Crystal record: Sn2Si4C5Ge (Cm)

The starting structure is that of SiC (F-43m), with 1/6 of the C replaced by Ge and 1/3 of the Si replaced by Sn in one ordered arrangement.

VASP relaxed the cell in r2SCAN, with PBE PAW potentials (C, Si, Ge_d, Sn_d), a 520 eV cutoff, Gaussian smearing of 0.1 eV. A copy was also relaxed with PBEsol (GPAW) and the machine-learned potential PET-OMat-S.

Computing times, on virtual CPUs of a shared server
Method | k-points | One run
r2SCAN (VASP) | 10×6×10 | not given
r2SCAN (GPAW) | 10×6×10 | 25 min on 8 CPUs
PBEsol (GPAW) | 10×6×10 | 6.9 min on 8 CPUs
LAK (VASP) | 10×6×10 | not given
PET-OMat-S | n/a | under 1 s on 1 CPU
One run is the wall time to compute the 12-atom cell from scratch, at fixed geometry with those k-points, plus any analysis of its bands, orbitals and charges, which differs between methods.

The density of states is a broadened average over interpolated bands, and can be 20% or more from the value at the Fermi level itself. The formation energy's elemental references include diamond-cubic C.

Method | Formation energy (eV/atom) | Volume per atom (Å³) | Bulk modulus (GPa) | Density of states within 0.4 eV of E_F (states/eV per atom)
r2SCAN | 0.265 | 13.56 | n/a | 0.05
PBEsol | 0.311 | 13.49 | n/a | 0.08
PET-OMat-S | 0.299 | 13.76 | 144 | n/a

It has no band gap in r2SCAN, and the states at the Fermi level are mainly Ge p and Si p.

At 0 K, PET-OMat-S finds no imaginary vibration in a supercell of 24 atoms. In r2SCAN it is unstable against its elements.

The crystal is monoclinic (Cm). Its primitive cell in POSCAR format:
Sn2Si4C5Ge
1.0
0 -3.3431 0
2.0155 0 -5.5944
6.7238 1.6716 5.4777
C Si Ge Sn
5 4 1 2
Direct
0.0044 0.0336 0.0087
0.3308 0.6235 0.6616
0.6658 0.337 0.3315
0.4885 0.4513 0.977
0.8337 0.2054 0.6674
0.3748 0.3693 0.7495
0.7189 0.1046 0.4378
0.2138 0.5053 0.4275
0.5417 0.2119 0.0835
0.179 0.8402 0.3579
0.0294 0.6909 0.0588
0.8694 0.877 0.7387